Crystal record: Hf5S3Se5Te2 (P3m1)

The starting structure is that of HfSe2 (P-3m1), with 1/5 of the Se replaced by Te and 3/10 of the Se replaced by S in one ordered arrangement.

Structure relaxed by r2SCAN+D3(BJ) in our DFT code. Relaxed separately: rVV10 (our DFT code).

Computing times, on virtual CPUs of a shared AMD EPYC server
Method | k-points | One run
r2SCAN+D3(BJ) (our DFT code) | 10×10×1 | 1.8 min on 1 CPU
rVV10 (our DFT code) | 10×10×1 | 82 s on 1 CPU
SCAN (VASP) | 10×10×1 | not given
HSE06+D3(BJ) (VASP) | 5×5×1 | not given
One run is the wall time to compute the 15-atom cell from scratch, at fixed geometry with those k-points, plus any analysis of its bands, orbitals and charges, which differs between methods.

The formation energy's elemental references include the S8 molecule. The density of states is a broadened average over interpolated bands, and can be 20% or more from the value at the Fermi level itself.

The crystal is trigonal (P3m1). Its primitive cell in extended XYZ format, in Å:
15
Lattice="-1.8752 3.248 0 -1.8752 -3.248 0 0 0 31.2381" pbc="T T T"
S -1.875 1.083 1.187
S 0 0 23.658
S -1.875 1.083 26.42
Se 0 0 10.859
Se -1.875 1.083 7.784
Se 0 0 17.481
Se -1.875 1.083 20.597
Se 0 0 29.486
Te 0 0 4.396
Te -1.875 1.083 14.248
Hf -1.875 -1.083 31.064
Hf -1.875 -1.083 6.271
Hf -1.875 -1.083 12.373
Hf -1.875 -1.083 19.042
Hf -1.875 -1.083 25.039

Property | r2SCAN+D3(BJ) | rVV10
Formation energy (eV/atom) | −1.524 | −1.285
Volume per atom (Å³) | 25.37 | 25.84
Bulk modulus (GPa) | n/a | 35
Density of states within 0.4 eV of E_F (states/eV per atom) | 0.19 | 0.23
Shear modulus (GPa) | n/a | 22
Highest phonon at Γ (cm⁻¹) | 311 | 296

It has no band gap in r2SCAN+D3(BJ), and the states at the Fermi level are mainly Hf d.

At 0 K, r2SCAN+D3(BJ) finds no imaginary vibration at the zone centre.